Relaxed structures: Bi2Se3

In Bi2Se3, one Bi atom in 14 was replaced by Gd, Er or Lu. All runs used one cell of 35 atoms, in which the atoms and the lattice relaxed.

Bi2Se3 (R-3m), relaxed in rVV10 (our DFT code):
{"group": "R-3m", "cell": {"a": 4.231, "c": 29.131}, "sites": [["Bi", "6c", 0, 0, 0.4007], ["Se", "3a", 0, 0, 0], ["Se", "6c", 0, 0, 0.2117]]}

Gd substituting for Bi in Bi2Se3 (R-3m), 1 in 14, spin-polarized, relaxed in rVV10 (our DFT code):
{"group": "R3", "cell": {"a": 11.19, "c": 29.136}, "sites": [["Bi", "3a", 0, 0, 0.5431], ["Bi", "9b", 0.0487, 0.2378, 0.2097], ["Bi", "9b", 0.0493, 0.2391, 0.4081], ["Bi", "9b", 0.1414, 0.7138, 0.7415], ["Bi", "9b", 0.1424, 0.7154, 0.5442], ["Gd", "3a", 0, 0, 0.7474], ["Se", "3a", 0, 0, 0.1431], ["Se", "3a", 0, 0, 0.3541], ["Se", "3a", 0, 0, 0.9315], ["Se", "9b", 0.0465, 0.232, 0.8079], ["Se", "9b", 0.0468, 0.2383, 0.0208], ["Se", "9b", 0.0472, 0.238, 0.5978], ["Se", "9b", 0.1425, 0.7139, 0.143], ["Se", "9b", 0.1429, 0.7129, 0.9307], ["Se", "9b", 0.146, 0.7133, 0.3567]]}

Gd substituting for Bi in Bi2Se3 (R-3m), 1 in 14, spin-polarized, relaxed in r2SCAN+D3(BJ) (our DFT code):
{"group": "R3", "cell": {"a": 10.967, "c": 29.377}, "sites": [["Bi", "3a", 0, 0, 0.9703], ["Bi", "9b", 0.0491, 0.2388, 0.8383], ["Bi", "9b", 0.0492, 0.2379, 0.6368], ["Bi", "9b", 0.1412, 0.7132, 0.1717], ["Bi", "9b", 0.1429, 0.7156, 0.9711], ["Gd", "3a", 0, 0, 0.1765], ["Se", "3a", 0, 0, 0.3569], ["Se", "3a", 0, 0, 0.5721], ["Se", "3a", 0, 0, 0.786], ["Se", "9b", 0.0461, 0.2379, 0.4527], ["Se", "9b", 0.0466, 0.2322, 0.2364], ["Se", "9b", 0.0477, 0.2383, 0.0233], ["Se", "9b", 0.1425, 0.7137, 0.5718], ["Se", "9b", 0.1426, 0.7127, 0.356], ["Se", "9b", 0.1434, 0.7138, 0.788]]}

Gd substituting for Bi in Bi2Se3 (R-3m), 1 in 14, spin-polarized, relaxed in HSE06+D3(BJ) (VASP):
{"group": "R3", "cell": {"a": 10.807, "c": 28.231}, "sites": [["Bi", "3a", 0, 0, 0.4565], ["Bi", "9b", 0.0465, 0.808, 0.9251], ["Bi", "9b", 0.0486, 0.8096, 0.1227], ["Bi", "9b", 0.1435, 0.4281, 0.2585], ["Bi", "9b", 0.1446, 0.4286, 0.4569], ["Gd", "3a", 0, 0, 0.2538], ["Se", "3a", 0, 0, 0.068], ["Se", "3a", 0, 0, 0.6464], ["Se", "3a", 0, 0, 0.8566], ["Se", "9b", 0.0467, 0.8093, 0.5236], ["Se", "9b", 0.0469, 0.8101, 0.7356], ["Se", "9b", 0.0473, 0.81, 0.3111], ["Se", "9b", 0.1421, 0.4289, 0.6463], ["Se", "9b", 0.1427, 0.4284, 0.0682], ["Se", "9b", 0.147, 0.4338, 0.8584]]}

Lu substituting for Bi in Bi2Se3 (R-3m), 1 in 14, relaxed in rVV10 (our DFT code):
{"group": "R3", "cell": {"a": 11.163, "c": 29.126}, "sites": [["Bi", "3a", 0, 0, 0.5431], ["Bi", "9b", 0.0488, 0.2378, 0.2097], ["Bi", "9b", 0.0499, 0.2401, 0.4079], ["Bi", "9b", 0.1418, 0.7154, 0.7414], ["Bi", "9b", 0.1427, 0.7156, 0.5439], ["Lu", "3a", 0, 0, 0.7485], ["Se", "3a", 0, 0, 0.1429], ["Se", "3a", 0, 0, 0.3539], ["Se", "3a", 0, 0, 0.9316], ["Se", "9b", 0.0456, 0.2283, 0.8071], ["Se", "9b", 0.0471, 0.2382, 0.5978], ["Se", "9b", 0.0481, 0.2389, 0.0206], ["Se", "9b", 0.142, 0.7118, 0.9307], ["Se", "9b", 0.143, 0.7149, 0.1429], ["Se", "9b", 0.152, 0.7117, 0.358]]}

Lu substituting for Bi in Bi2Se3 (R-3m), 1 in 14, relaxed in r2SCAN+D3(BJ) (our DFT code):
{"group": "R3", "cell": {"a": 10.938, "c": 29.38}, "sites": [["Bi", "3a", 0, 0, 0.6844], ["Bi", "9b", 0.0493, 0.2379, 0.351], ["Bi", "9b", 0.0499, 0.24, 0.5523], ["Bi", "9b", 0.1416, 0.7151, 0.8859], ["Bi", "9b", 0.1431, 0.7158, 0.6851], ["Lu", "3a", 0, 0, 0.8924], ["Se", "3a", 0, 0, 0.0713], ["Se", "3a", 0, 0, 0.2861], ["Se", "3a", 0, 0, 0.4999], ["Se", "9b", 0.0456, 0.2286, 0.95], ["Se", "9b", 0.0475, 0.2385, 0.7375], ["Se", "9b", 0.0475, 0.2386, 0.1666], ["Se", "9b", 0.1417, 0.7116, 0.0704], ["Se", "9b", 0.1429, 0.7147, 0.286], ["Se", "9b", 0.1503, 0.7119, 0.5037]]}

Lu substituting for Bi in Bi2Se3 (R-3m), 1 in 14, relaxed in HSE06+D3(BJ) (VASP):
{"group": "R3", "cell": {"a": 10.786, "c": 28.254}, "sites": [["Bi", "3a", 0, 0, 0.5432], ["Bi", "9b", 0.0492, 0.2379, 0.2097], ["Bi", "9b", 0.0496, 0.2398, 0.408], ["Bi", "9b", 0.1416, 0.7148, 0.7415], ["Bi", "9b", 0.143, 0.7155, 0.5438], ["Lu", "3a", 0, 0, 0.7479], ["Se", "3a", 0, 0, 0.1431], ["Se", "3a", 0, 0, 0.3535], ["Se", "3a", 0, 0, 0.932], ["Se", "9b", 0.0459, 0.23, 0.8077], ["Se", "9b", 0.0474, 0.2384, 0.5983], ["Se", "9b", 0.0477, 0.2385, 0.0202], ["Se", "9b", 0.1423, 0.712, 0.9311], ["Se", "9b", 0.1429, 0.7143, 0.1429], ["Se", "9b", 0.1496, 0.7123, 0.3569]]}
